Relaxed structures from a DFT study of interstitial Ti in InAs (F-43m)

They can include metastable forms and reference structures, such as a clean host or a free molecule. Learned potentials proposed many of the starting structures, and made any amorphous part.

A periodic cell (As27In27Ti, charge +4), relaxed in r2SCAN+rVV10:
55
Lattice="9.1235 0 -9.1235 0 9.1235 -9.1235 9.1235 9.1235 0" pbc="T T T"
As 13.704 13.652 -16.753
As 10.696 10.635 -16.721
As 16.723 16.657 -16.73
In 12.15 9.092 -15.175
In 15.198 12.173 -15.196
As 10.655 7.578 -13.674
As 13.71 10.607 -13.714
As 16.751 13.655 -13.71
As 7.609 10.637 -13.63
As 10.712 13.733 -13.623
As 13.63 16.654 -13.632
In 9.149 3.062 -12.155
In 6.279 6.106 -12.151
In 9.151 9.089 -12.18
In 15.177 9.088 -12.155
In 12.162 11.972 -12.154
Ti 12.165 15.202 -12.166
As 10.65 4.56 -10.655
As 13.673 7.578 -10.659
As 16.717 10.634 -10.706
As 13.621 13.734 -10.713
As 10.704 16.66 -10.707
As 7.637 7.647 -10.588
As 10.608 10.6 -10.611
As 4.603 10.665 -10.601
As 7.583 13.651 -10.622
In 12.182 9.09 -9.151
In 6.15 2.975 -9.058
In 12.151 3.061 -9.148
In 9.146 6.055 -9.147
In 6.11 9.156 -9.09
In 9.129 12.168 -9.123
In 9.045 0.08 -9.047
In 3.061 6.109 -8.933
As 7.6 4.603 -7.6
As 4.616 7.646 -7.563
As 10.59 7.643 -7.643
As 13.629 10.636 -7.611
As 7.605 10.687 -7.594
As 10.626 13.658 -7.587
In 12.156 6.106 -6.278
In 6.163 0.082 -6.161
In 9.064 2.979 -6.143
In 3.052 3.066 -6.059
In 0.031 6.086 -6.059
In 6.057 6.058 -6.05
In 9.104 9.147 -6.101
As 7.571 7.638 -4.611
As 10.606 10.665 -4.604
As 4.549 4.559 -4.55
In 3.052 0.196 -3.046
In 6.06 3.063 -3.049
In 3.041 6.072 -3.04
In 8.941 6.098 -3.049
In 6.057 6.083 -0.03

A periodic cell (As27In27Ti, charge +2), relaxed in r2SCAN+rVV10:
55
Lattice="9.1235 0 -9.1235 0 9.1235 -9.1235 9.1235 9.1235 0" pbc="T T T"
As 13.716 13.659 -16.765
As 10.673 10.669 -16.714
As 16.738 16.735 -16.734
In 9.13 6.111 -15.202
As 10.651 7.595 -13.682
As 13.731 10.576 -13.73
As 7.62 10.667 -13.674
As 16.759 13.657 -13.715
As 13.659 16.637 -13.667
As 10.76 13.724 -13.573
In 6.231 6.079 -12.174
In 9.119 9.109 -12.192
In 12.178 11.935 -12.179
Ti 12.169 15.192 -12.168
As 13.582 13.702 -10.762
As 10.658 4.559 -10.658
As 13.687 7.594 -10.651
As 16.718 10.668 -10.662
As 10.663 16.637 -10.684
As 7.627 7.613 -10.619
As 4.584 10.64 -10.623
As 10.619 10.587 -10.619
As 7.571 13.649 -10.623
In 9.111 0.09 -9.093
In 6.095 3.066 -9.105
In 9.14 6.055 -9.137
In 15.215 6.112 -9.128
In 6.096 9.123 -9.11
In 12.198 9.11 -9.118
In 9.135 12.165 -9.13
In 3.034 6.075 -8.984
As 7.613 4.572 -7.605
As 4.593 7.603 -7.587
As 10.62 7.615 -7.632
As 7.611 10.649 -7.609
As 13.669 10.662 -7.609
As 10.62 13.656 -7.572
In 12.177 6.08 -6.237
In 6.125 0.076 -6.114
In 3.052 3.043 -6.061
In 9.134 3.073 -6.085
In 6.074 6.043 -6.077
In 3.022 9.099 -6.096
In 9.12 9.124 -6.092
In 6.088 12.164 -6.089
As 4.552 4.556 -4.55
As 7.58 7.608 -4.599
As 10.623 10.645 -4.581
In 6.066 3.035 -3.054
In 3.045 0.108 -3.042
In 0.02 3.048 -3.032
In 3.045 6.087 -3.04
In 8.971 6.077 -3.036
In 6.102 9.104 -3.015
In 3.039 3.045 -0.021

A periodic cell (As27In27Ti, charge +2, atomic moments summing to 1.5 μB), relaxed in r2SCAN+rVV10:
55
Lattice="9.1235 0 -9.1235 0 9.1235 -9.1235 9.1235 9.1235 0" pbc="T T T"
As 13.71 13.657 -16.753
As 10.688 10.649 -16.714
As 16.729 16.724 -16.729
As 10.65 7.584 -13.687
As 13.719 10.593 -13.72
As 7.631 10.658 -13.657
As 16.756 13.655 -13.713
As 13.705 16.715 -13.702
As 10.697 13.687 -13.643
In 6.221 6.096 -12.199
In 9.133 9.094 -12.179
In 12.178 11.976 -12.167
Ti 12.168 15.182 -12.168
As 10.654 4.557 -10.652
As 16.709 10.658 -10.679
As 13.65 13.681 -10.694
As 7.621 7.61 -10.622
As 13.688 7.587 -10.65
As 4.584 10.643 -10.629
As 10.622 10.596 -10.623
As 7.582 13.654 -10.625
As 10.626 16.714 -10.634
In 9.079 0.096 -9.077
In 6.11 3.033 -9.094
In 9.138 6.062 -9.136
In 15.208 6.093 -9.128
In 6.095 9.126 -9.116
In 12.179 9.094 -9.131
In 9.129 12.158 -9.127
In 3.008 6.1 -9
As 7.611 4.575 -7.601
As 4.593 7.602 -7.594
As 10.621 7.609 -7.621
As 7.608 10.645 -7.607
As 13.655 10.652 -7.622
As 10.627 13.653 -7.584
In 12.206 6.106 -6.217
In 6.136 0.095 -6.128
In 3.049 3.043 -6.066
In 9.117 3.029 -6.111
In 0.009 6.092 -6.085
In 6.075 6.057 -6.072
In 3.039 9.087 -6.082
In 9.119 9.125 -6.091
In 6.089 12.16 -6.087
As 4.557 4.555 -4.557
As 7.593 7.605 -4.59
As 10.628 10.644 -4.582
In 3.041 0.1 -3.041
In 0.021 3.046 -3.038
In 6.071 3.042 -3.05
In 3.045 6.078 -3.041
In 8.997 6.094 -3.014
In 6.086 9.094 -3.034
In 3.044 3.045 -0.02

A periodic cell (As27In27Ti), relaxed in r2SCAN+rVV10:
55
Lattice="9.1235 0 -9.1235 0 9.1235 -9.1235 9.1235 9.1235 0" pbc="T T T"
As 16.797 16.78 -16.793
As 10.712 10.674 -16.725
As 13.737 13.703 -16.734
In 9.111 6.113 -15.215
In 9.216 12.226 -15.212
In 12.301 15.227 -15.184
As 13.76 16.965 -13.824
As 10.657 7.597 -13.702
As 13.724 10.578 -13.702
As 7.699 10.712 -13.678
As 16.741 13.691 -13.741
As 10.741 13.612 -13.496
In 15.091 15.133 -12.358
In 9.127 3.082 -12.199
In 9.053 9.021 -12.183
In 6.108 12.171 -12.175
Ti 12.309 15 -12.21
In 12.11 11.815 -12.084
In 9.063 15.181 -12.114
As 10.66 4.563 -10.659
As 7.507 7.469 -10.739
As 13.706 7.593 -10.65
As 16.741 10.661 -10.697
As 10.727 16.713 -10.718
As 10.548 10.453 -10.565
As 4.599 10.664 -10.631
As 13.45 13.542 -10.578
As 7.603 13.666 -10.605
In 6.129 3.082 -9.164
In 9.12 6.098 -9.168
In 6.098 9.055 -9.184
In 12.191 9.049 -9.068
In 9.111 12.112 -9.113
In 6.112 15.231 -9.118
In 12.075 15.163 -8.997
As 13.698 10.692 -7.673
As 7.647 4.559 -7.618
As 10.67 7.515 -7.574
As 4.575 7.567 -7.627
As 7.58 10.575 -7.614
As 10.573 13.644 -7.559
In 6.229 0.18 -6.196
In 3.064 3.04 -6.098
In 6.104 6.057 -6.103
In 3.066 9.096 -6.106
In 9.152 9.081 -6.108
In 6.094 12.152 -6.093
As 4.577 4.556 -4.571
As 7.636 7.565 -4.577
As 10.607 10.675 -4.609
In 3.106 0.148 -3.136
In 3.054 6.083 -3.052
In 6.121 9.084 -3.051
In 0.079 0.088 -0.051
In 3.084 3.079 -0.006

A periodic cell (As27In27Ti, atomic moments summing to 1.4 μB), relaxed in r2SCAN+rVV10:
55
Lattice="9.1235 0 -9.1235 0 9.1235 -9.1235 9.1235 9.1235 0" pbc="T T T"
In 12.192 12.191 -18.244
As 16.807 16.714 -16.794
As 10.69 10.654 -16.736
As 13.719 13.685 -16.719
In 12.251 15.232 -15.231
In 18.243 15.201 -15.202
As 13.759 16.884 -13.76
As 10.656 7.587 -13.705
As 13.708 10.583 -13.701
As 7.655 10.671 -13.695
As 16.725 13.665 -13.711
As 10.688 13.658 -13.567
Ti 12.287 15.146 -12.27
In 15.209 15.184 -12.251
In 9.093 9.069 -12.198
In 12.145 11.932 -12.126
As 10.664 4.558 -10.658
As 7.579 7.544 -10.68
As 13.709 7.591 -10.654
As 16.755 10.639 -10.669
As 10.713 16.669 -10.735
As 10.595 10.528 -10.602
As 4.582 10.659 -10.625
As 7.57 13.631 -10.608
As 13.578 13.62 -10.642
In 6.086 9.08 -9.158
In 0.083 9.151 -9.17
In 6.132 3.059 -9.139
In 9.139 6.081 -9.147
In 12.204 9.083 -9.1
In 9.11 12.116 -9.114
In 6.092 15.21 -9.119
In 2.988 6.035 -9.022
As 7.632 4.57 -7.611
As 4.569 7.573 -7.625
As 10.666 7.565 -7.601
As 7.587 10.586 -7.607
As 13.704 10.662 -7.642
As 10.599 13.624 -7.568
In 6.225 0.09 -6.207
In 3.069 3.027 -6.089
In 9.173 3.07 -6.103
In 6.087 6.062 -6.1
In 3.051 9.097 -6.112
In 9.142 9.088 -6.097
In 6.086 12.139 -6.087
As 4.568 4.554 -4.568
As 7.608 7.578 -4.583
As 10.613 10.664 -4.598
In 3.09 0.138 -3.111
In 6.087 3.024 -3.065
In 0.007 3.059 -3.051
In 9.01 6.039 -3.011
In 3.054 6.084 -3.049
In 6.12 9.102 -3.041

A periodic cell (As27In27Ti, atomic moments summing to 2.7 μB), relaxed in r2SCAN+rVV10:
55
Lattice="9.1235 0 -9.1235 0 9.1235 -9.1235 9.1235 9.1235 0" pbc="T T T"
As 16.812 16.7 -16.799
As 10.71 10.64 -16.737
As 13.699 13.682 -16.733
In 9.201 12.176 -15.22
In 15.202 12.163 -15.201
As 13.799 16.903 -13.865
As 10.657 7.578 -13.698
As 13.706 10.602 -13.698
As 7.672 10.673 -13.698
As 16.71 13.687 -13.684
As 10.698 13.677 -13.596
In 9.114 9.077 -12.185
In 6.082 12.131 -12.192
Ti 12.266 15.312 -12.224
In 15.197 15.26 -12.243
In 12.155 11.99 -12.114
As 10.657 4.554 -10.659
As 7.59 7.572 -10.662
As 13.705 7.58 -10.653
As 4.569 10.628 -10.656
As 16.77 10.616 -10.683
As 10.6 10.547 -10.603
As 7.569 13.613 -10.623
As 13.618 13.626 -10.629
As 10.649 16.659 -10.647
In 15.253 12.142 -9.167
In 9.128 6.066 -9.146
In 0.063 9.148 -9.143
In 6.075 9.093 -9.145
In 12.195 9.09 -9.112
In 9.107 12.114 -9.106
In 6.098 15.196 -9.128
In 3.024 5.998 -9.011
As 7.635 4.535 -7.617
As 4.58 7.566 -7.607
As 10.632 7.586 -7.619
As 7.572 10.602 -7.593
As 13.706 10.664 -7.648
As 10.604 13.614 -7.557
In 6.255 0.094 -6.24
In 6.093 6.036 -6.099
In 12.235 6.15 -6.142
In 3.065 9.088 -6.092
In 9.129 9.108 -6.085
In 12.18 12.127 -6.085
In 9.119 15.19 -6.074
As 4.566 4.536 -4.573
As 7.598 7.57 -4.59
As 10.63 10.641 -4.572
In 3.079 0.046 -3.107
In 0.004 3.057 -3.062
In 3.058 6.07 -3.05
In 9.01 6.033 -3.016
In 6.106 9.094 -3.049
In 3.073 3.053 -0.02

A periodic cell (As27In27Ti, charge -2), relaxed in r2SCAN+rVV10:
55
Lattice="9.1235 0 -9.1235 0 9.1235 -9.1235 9.1235 9.1235 0" pbc="T T T"
As 16.905 16.692 -16.999
As 10.746 10.714 -16.731
As 13.681 13.87 -16.623
In 18.179 15.193 -15.227
In 9.284 12.242 -15.133
In 12.729 15.708 -14.759
As 7.665 10.651 -13.838
As 10.614 7.559 -13.723
As 13.64 10.659 -13.715
As 16.683 13.669 -13.721
As 10.741 13.842 -13.597
As 5.604 8.61 -13.316
In 14.943 15.21 -12.463
In 12.2 17.973 -12.458
In 8.894 8.94 -12.232
In 5.977 11.901 -12.241
In 11.945 11.96 -12.147
In 8.94 15.056 -12.053
Ti 12.135 15.174 -12.038
As 7.531 7.325 -10.658
As 13.702 7.607 -10.702
As 10.455 10.429 -10.676
As 4.389 10.506 -10.682
As 16.759 10.702 -10.74
As 7.443 13.462 -10.668
As 10.7 4.573 -10.586
As 13.403 13.553 -10.594
As 10.58 16.518 -10.531
In 5.999 8.964 -9.269
In 6.228 3.244 -9.235
In 12.158 9.118 -9.152
In 9.013 12.006 -9.127
In 3.215 12.227 -9.083
In 9.263 6.202 -9.034
In 11.985 14.995 -8.873
As 13.727 10.792 -7.834
As 7.726 4.599 -7.567
As 4.519 7.483 -7.606
As 7.476 10.463 -7.634
As 10.874 7.579 -7.451
As 10.481 13.452 -7.479
In 15.367 9.218 -6.576
In 6.063 12.166 -6.172
In 6.117 6.048 -6.071
In 3.041 9.077 -6.113
In 9.177 9.103 -6.127
In 12.22 12.064 -6.073
As 4.577 4.505 -4.568
As 7.637 7.579 -4.548
As 10.658 10.609 -4.548
In 0.072 3.129 -3.078
In 3.035 6.053 -3.065
In 6.086 9.146 -3.098
In 0.14 0.173 -0.103
In 6.079 6.029 -0.068

A periodic cell (As27In27Ti, charge -2, atomic moments summing to 1.4 μB), relaxed in r2SCAN+rVV10:
55
Lattice="9.1235 0 -9.1235 0 9.1235 -9.1235 9.1235 9.1235 0" pbc="T T T"
In 12.33 12.252 -18.16
As 16.842 16.718 -16.927
As 10.738 10.707 -16.725
As 13.69 13.883 -16.614
In 9.262 12.248 -15.177
In 18.189 15.203 -15.225
In 12.721 15.746 -14.771
As 7.707 10.676 -13.806
As 10.611 7.561 -13.697
As 13.639 10.689 -13.701
As 16.684 13.696 -13.715
As 10.72 13.833 -13.659
As 5.613 8.758 -13.085
In 14.927 15.263 -12.501
In 9.166 3.143 -12.186
In 8.909 8.947 -12.191
In 15.176 9.153 -12.212
In 5.979 11.917 -12.233
In 11.94 12.002 -12.148
In 8.942 15.078 -12.102
Ti 12.116 15.176 -12.048
As 7.513 7.314 -10.651
As 13.686 7.608 -10.683
As 10.471 10.457 -10.664
As 16.725 10.711 -10.728
As 7.457 13.493 -10.678
As 10.688 4.562 -10.572
As 4.392 10.556 -10.631
As 13.442 13.6 -10.586
As 10.558 16.582 -10.565
In 6.008 8.982 -9.254
In 9.197 0.175 -9.183
In 6.166 3.188 -9.181
In 12.123 9.095 -9.128
In 9.01 12.023 -9.134
In 9.231 6.177 -9.042
In 12.002 15.062 -8.893
As 13.685 10.74 -7.774
As 7.681 4.601 -7.575
As 4.513 7.524 -7.588
As 7.482 10.488 -7.631
As 10.82 7.551 -7.455
As 10.486 13.502 -7.521
In 15.275 9.181 -6.42
In 6.069 12.182 -6.166
In 6.081 6.043 -6.066
In 3.03 9.096 -6.071
In 9.146 9.086 -6.137
In 12.171 12.081 -6.072
As 4.551 4.496 -4.562
As 7.596 7.592 -4.555
As 10.607 10.617 -4.552
In 12.183 8.925 -3.293
In 3.028 6.047 -3.043
In 6.083 6.038 -0.06

A periodic cell (As27In27Ti, charge -4), relaxed in r2SCAN+rVV10:
55
Lattice="9.1235 0 -9.1235 0 9.1235 -9.1235 9.1235 9.1235 0" pbc="T T T"
As 16.852 16.754 -16.961
As 10.686 10.72 -16.684
As 13.82 13.725 -16.684
In 18.122 15.26 -15.137
In 12.951 15.573 -14.863
In 9.441 12.293 -14.792
As 10.619 7.619 -13.678
As 7.586 10.493 -13.714
As 13.558 10.789 -13.713
As 16.655 13.682 -13.63
As 5.726 8.569 -13.444
In 11.378 12.19 -12.688
In 12.409 18.021 -12.381
In 15.095 9.28 -12.246
In 5.997 11.929 -12.178
In 14.87 15.181 -12.232
Ti 12.022 15.283 -12.217
In 8.963 8.937 -12.021
In 8.851 15.132 -11.912
As 13.034 13.33 -10.834
As 13.688 7.637 -10.713
As 10.485 10.572 -10.671
As 16.671 10.765 -10.689
As 10.698 4.545 -10.582
As 4.51 10.479 -10.568
As 7.466 13.415 -10.557
As 7.558 7.251 -10.54
As 10.571 16.602 -10.516
In 6.114 3.572 -9.387
In 9.213 0.221 -9.221
In 12.093 9.141 -9.21
In 6.096 8.928 -9.111
In 3.162 12.168 -9.067
In 9.04 11.931 -8.994
In 12.013 14.973 -9
In 9.255 6.054 -8.879
As 13.651 10.934 -7.979
As 4.527 7.397 -7.585
As 10.994 7.495 -7.487
As 10.454 13.566 -7.461
As 7.764 4.367 -7.44
As 7.649 10.327 -7.448
In 15.238 9.363 -6.71
In 6.18 5.971 -6.059
In 3.098 9.104 -6.126
In 6.169 12.057 -6.114
In 12.159 12.069 -6.105
In 9.332 8.809 -5.924
As 10.359 5.753 -4.889
As 4.564 4.464 -4.557
As 10.725 10.552 -4.495
As 7.495 7.606 -4.438
In 0.061 3.063 -3.064
In 3.035 6.049 -3.063
In 6.089 6.064 -0.092

A periodic cell (As27In27Ti, charge -4, atomic moments summing to 1.3 μB), relaxed in r2SCAN+rVV10:
55
Lattice="9.1235 0 -9.1235 0 9.1235 -9.1235 9.1235 9.1235 0" pbc="T T T"
As 16.84 16.698 -16.984
As 10.639 10.67 -16.686
As 13.719 13.712 -16.673
In 18.169 15.241 -15.184
In 13.07 15.723 -14.869
In 9.429 12.265 -14.802
As 10.617 7.604 -13.682
As 7.561 10.541 -13.712
As 13.549 10.761 -13.748
As 16.653 13.692 -13.694
As 5.622 8.634 -13.336
In 11.407 12.253 -12.743
In 14.909 15.207 -12.275
In 12.279 18.023 -12.264
In 9.143 3.1 -12.186
In 15.075 9.258 -12.247
Ti 11.977 15.191 -12.246
In 8.969 8.975 -12.057
In 5.982 11.944 -12.147
In 8.919 15.067 -11.952
As 13.181 13.325 -10.9
As 13.677 7.629 -10.699
As 10.532 10.607 -10.719
As 16.646 10.763 -10.702
As 10.687 4.531 -10.573
As 7.59 7.271 -10.553
As 7.471 13.434 -10.551
As 4.494 10.469 -10.549
As 10.567 16.59 -10.503
In 6.128 3.505 -9.284
In 9.164 0.203 -9.236
In 12.096 9.154 -9.203
In 6.105 8.923 -9.115
In 9.072 11.948 -9.027
In 3.126 12.124 -9.046
In 12.099 14.951 -9.046
In 9.285 6.082 -8.873
As 13.67 10.873 -7.895
As 4.55 7.391 -7.584
As 7.641 10.363 -7.487
As 10.52 13.553 -7.492
As 7.787 4.41 -7.421
As 10.979 7.542 -7.439
In 15.242 9.245 -6.649
In 6.125 12.074 -6.161
In 3.08 9.076 -6.148
In 12.178 12.061 -6.063
In 6.188 5.988 -6.023
In 9.275 8.872 -5.939
As 10.427 5.782 -4.997
As 4.561 4.479 -4.529
As 10.687 10.573 -4.473
As 7.527 7.599 -4.405
In 3.019 6.05 -3.041
In 6.028 6.02 -0.063

A periodic cell (As27In27Ti, charge -3, atomic moments summing to 0.7 μB), relaxed in r2SCAN+rVV10:
55
Lattice="9.1235 0 -9.1235 0 9.1235 -9.1235 9.1235 9.1235 0" pbc="T T T"
In 12.247 12.197 -18.16
As 16.871 16.721 -16.983
As 10.668 10.705 -16.68
As 13.839 13.741 -16.701
In 18.171 15.237 -15.179
In 12.944 15.531 -14.892
In 9.371 12.187 -14.777
As 10.618 7.619 -13.694
As 7.498 10.456 -13.723
As 13.543 10.783 -13.745
As 16.671 13.701 -13.652
As 5.507 8.441 -13.432
In 11.395 12.198 -12.724
In 9.161 3.095 -12.164
In 15.078 9.298 -12.242
In 5.97 11.943 -12.174
Ti 12.009 15.223 -12.247
In 14.946 15.162 -12.184
In 12.297 18.063 -12.223
In 8.963 8.957 -12.063
As 13.148 13.334 -10.888
As 13.685 7.646 -10.713
As 10.513 10.585 -10.71
As 16.657 10.771 -10.686
As 10.697 4.57 -10.578
As 7.494 13.428 -10.605
As 7.598 7.293 -10.523
As 4.507 10.514 -10.518
As 10.56 16.575 -10.504
In 6.122 3.504 -9.288
In 9.202 0.222 -9.232
In 12.097 9.153 -9.208
In 6.107 8.943 -9.104
In 9.07 11.959 -9.035
In 12.079 14.963 -9.024
In 9.283 6.07 -8.864
As 13.662 10.883 -7.91
As 4.55 7.4 -7.593
As 10.987 7.537 -7.454
As 7.649 10.386 -7.482
As 10.514 13.546 -7.486
As 7.79 4.396 -7.42
In 15.266 9.283 -6.679
In 3.092 9.084 -6.148
In 6.163 12.077 -6.109
In 12.179 12.061 -6.063
In 6.193 5.987 -6.049
In 9.303 8.906 -5.954
As 10.377 5.662 -4.906
As 4.568 4.49 -4.548
As 7.503 7.655 -4.463
As 10.702 10.576 -4.457
In 3.032 6.07 -3.065
In 8.837 6.048 -2.843
In 6.102 6.06 -0.131

A periodic cell (As27In27Ti, charge -3, atomic moments summing to 2 μB), relaxed in r2SCAN+rVV10:
55
Lattice="9.1235 0 -9.1235 0 9.1235 -9.1235 9.1235 9.1235 0" pbc="T T T"
As 13.82 13.501 -16.791
As 10.627 10.661 -16.714
As 16.722 16.733 -16.749
In 12.492 15.208 -15.372
In 9.141 6.106 -15.207
In 9.499 12.346 -14.866
As 10.641 7.643 -13.684
As 7.625 10.682 -13.722
As 13.553 10.756 -13.665
As 16.759 13.648 -13.714
As 13.875 16.731 -13.663
In 11.474 12.424 -12.774
Ti 11.903 15.231 -12.356
In 15.055 9.235 -12.169
In 6.024 12.041 -12.179
In 12.174 18.213 -12.199
In 9.049 9.127 -12.123
In 15.24 15.077 -12.079
In 9.053 15.039 -11.777
As 13.433 13.476 -10.937
As 10.598 10.757 -10.757
As 13.661 7.601 -10.658
As 10.672 4.512 -10.647
As 7.658 7.487 -10.584
As 4.602 10.486 -10.607
As 16.635 10.73 -10.634
As 7.472 13.468 -10.48
As 10.686 16.759 -10.489
In 12.181 9.289 -9.303
In 3.051 12.052 -9.164
In 9.052 0.116 -9.12
In 6.097 3.334 -9.132
In 15.181 6.098 -9.124
In 12.258 15.079 -9.126
In 9.244 6.053 -9
In 6.156 9.016 -9.033
In 9.094 11.967 -8.996
As 10.898 7.673 -7.74
As 13.727 10.739 -7.705
As 10.61 13.653 -7.613
As 7.767 4.494 -7.454
As 4.611 7.474 -7.544
As 7.758 10.341 -7.391
In 6.109 0.111 -6.156
In 3.097 9.132 -6.133
In 12.164 12.13 -6.119
In 6.218 6.052 -5.971
In 6.174 11.98 -6.049
In 9.329 8.67 -5.833
As 10.134 6.027 -5.098
As 4.551 4.512 -4.554
As 10.661 10.59 -4.573
As 7.51 7.572 -4.247
In 3.026 6.072 -3.06
In 9.131 12.116 -3.043

A periodic cell (As27In27Ti, charge -1, atomic moments summing to 0.8 μB), relaxed in r2SCAN+rVV10:
55
Lattice="9.1235 0 -9.1235 0 9.1235 -9.1235 9.1235 9.1235 0" pbc="T T T"
In 12.278 12.243 -18.179
As 16.865 16.704 -16.954
As 10.72 10.702 -16.704
As 13.715 13.833 -16.659
In 9.206 12.201 -15.138
In 12.62 15.575 -14.876
As 7.622 10.607 -13.774
As 10.619 7.564 -13.712
As 13.665 10.651 -13.703
As 16.73 13.65 -13.745
As 10.721 13.745 -13.59
As 5.517 8.578 -13.221
In 15.038 15.187 -12.484
In 8.947 8.95 -12.189
In 5.969 11.945 -12.21
In 12.014 11.959 -12.115
In 8.966 15.074 -12.101
Ti 12.245 15.235 -12.146
As 13.704 7.595 -10.697
As 10.496 10.452 -10.659
As 16.758 10.684 -10.726
As 7.483 13.493 -10.681
As 10.699 4.579 -10.6
As 7.535 7.35 -10.649
As 4.399 10.562 -10.625
As 13.457 13.597 -10.601
As 10.601 16.549 -10.594
In 6.02 8.998 -9.257
In 6.198 3.187 -9.211
In 12.155 9.086 -9.152
In 9.236 6.165 -9.06
In 9.029 12.022 -9.135
In 12.034 15.057 -8.912
As 13.703 10.755 -7.809
As 7.699 4.59 -7.576
As 4.533 7.527 -7.607
As 7.5 10.492 -7.633
As 10.82 7.559 -7.493
As 10.509 13.507 -7.536
In 15.298 9.184 -6.492
In 6.074 12.157 -6.16
In 6.096 6.046 -6.082
In 3.044 9.086 -6.088
In 9.162 9.087 -6.141
In 12.193 12.086 -6.096
In 9.083 15.2 -6.116
As 4.568 4.498 -4.58
As 7.632 7.572 -4.572
As 10.62 10.63 -4.58
In 12.173 8.984 -3.278
In 0.066 3.116 -3.055
In 3.047 6.053 -3.072
In 6.094 9.125 -3.091
In 0.127 0.137 -0.084
In 6.098 6.03 -0.082

A periodic cell (As27In27Ti, charge -1, atomic moments summing to 2 μB), relaxed in r2SCAN+rVV10:
55
Lattice="9.1235 0 -9.1235 0 9.1235 -9.1235 9.1235 9.1235 0" pbc="T T T"
In 12.197 12.206 -18.199
As 16.769 16.66 -16.855
As 13.773 13.733 -16.8
As 10.647 10.687 -16.701
In 9.146 12.194 -15.113
In 12.693 15.419 -15.081
As 7.585 10.573 -13.784
As 16.776 13.598 -13.795
As 10.631 7.569 -13.719
As 13.662 10.677 -13.715
As 10.675 13.797 -13.662
As 5.111 8.227 -13.051
Ti 12.382 15.434 -12.378
In 15.316 15.088 -12.277
In 9.037 9.051 -12.205
In 5.986 11.968 -12.238
In 12.065 12.112 -12.177
As 13.697 7.6 -10.701
As 10.594 10.551 -10.685
As 16.719 10.658 -10.683
As 7.503 13.48 -10.702
As 13.595 13.695 -10.659
As 10.665 4.556 -10.637
As 7.659 7.456 -10.615
As 4.437 10.598 -10.609
As 10.503 16.563 -10.591
In 6.054 9.034 -9.243
In 12.17 9.116 -9.156
In 9.137 0.059 -9.13
In 6.125 3.101 -9.137
In 9.09 12.069 -9.146
In 3.014 6.043 -9.014
In 9.264 6.119 -9.034
As 7.574 10.517 -7.654
As 13.719 10.651 -7.679
As 7.669 4.575 -7.592
As 4.56 7.592 -7.597
As 10.607 13.576 -7.612
As 10.84 7.566 -7.514
In 15.181 8.995 -6.222
In 6.079 12.125 -6.186
In 6.09 6.052 -6.095
In 3.029 9.121 -6.091
In 9.164 9.054 -6.14
In 12.187 12.11 -6.112
In 9.139 15.181 -6.148
As 4.559 4.515 -4.585
As 7.595 7.595 -4.585
As 10.589 10.653 -4.606
In 3.042 6.058 -3.069
In 6.07 9.142 -3.095
In 0.018 3.062 -3.049
In 8.946 5.938 -3.041
In 11.936 9.149 -2.977
In 6.132 6.031 -0.142

A periodic cell (As27In27Ti, charge -1, atomic moments summing to 3.2 μB), relaxed in r2SCAN+rVV10:
55
Lattice="9.1235 0 -9.1235 0 9.1235 -9.1235 9.1235 9.1235 0" pbc="T T T"
In 12.193 12.2 -18.216
As 16.841 16.68 -16.842
As 10.676 10.657 -16.719
As 13.745 13.699 -16.731
In 9.2 12.218 -15.159
In 12.337 15.301 -15.231
As 13.815 17.014 -13.776
As 10.659 7.587 -13.702
As 7.647 10.64 -13.713
As 13.702 10.621 -13.708
As 16.746 13.692 -13.723
As 10.742 13.744 -13.612
In 15.24 15.263 -12.301
Ti 12.345 15.411 -12.289
In 9.116 3.07 -12.176
In 9.104 9.079 -12.177
In 12.115 12.017 -12.151
In 6.048 12.063 -12.188
As 7.602 7.55 -10.654
As 13.7 7.594 -10.663
As 16.73 10.65 -10.678
As 13.596 13.684 -10.715
As 10.658 4.557 -10.644
As 4.534 10.62 -10.599
As 10.588 10.56 -10.606
As 7.542 13.557 -10.632
As 10.591 16.574 -10.633
In 15.199 12.212 -9.188
In 9.14 6.076 -9.113
In 6.077 9.069 -9.139
In 12.175 9.097 -9.121
In 9.091 12.094 -9.092
In 12.133 15.1 -9.023
As 13.71 10.655 -7.663
As 7.627 4.531 -7.61
As 4.559 7.547 -7.61
As 10.678 7.57 -7.594
As 7.588 10.563 -7.58
As 10.629 13.568 -7.552
In 6.262 0.057 -6.285
In 6.09 6.036 -6.095
In 3.066 9.103 -6.102
In 9.153 9.074 -6.068
In 6.102 12.147 -6.087
In 12.189 12.076 -6.06
In 9.159 15.185 -6.109
As 4.564 4.516 -4.565
As 7.593 7.566 -4.575
As 10.613 10.631 -4.537
In 3.055 6.067 -3.054
In 6.096 9.111 -3.067
In 3.001 0.048 -3.006
In 8.987 5.965 -3.045
In 0.07 0.048 -0.058
In 6.108 6.063 -0.046
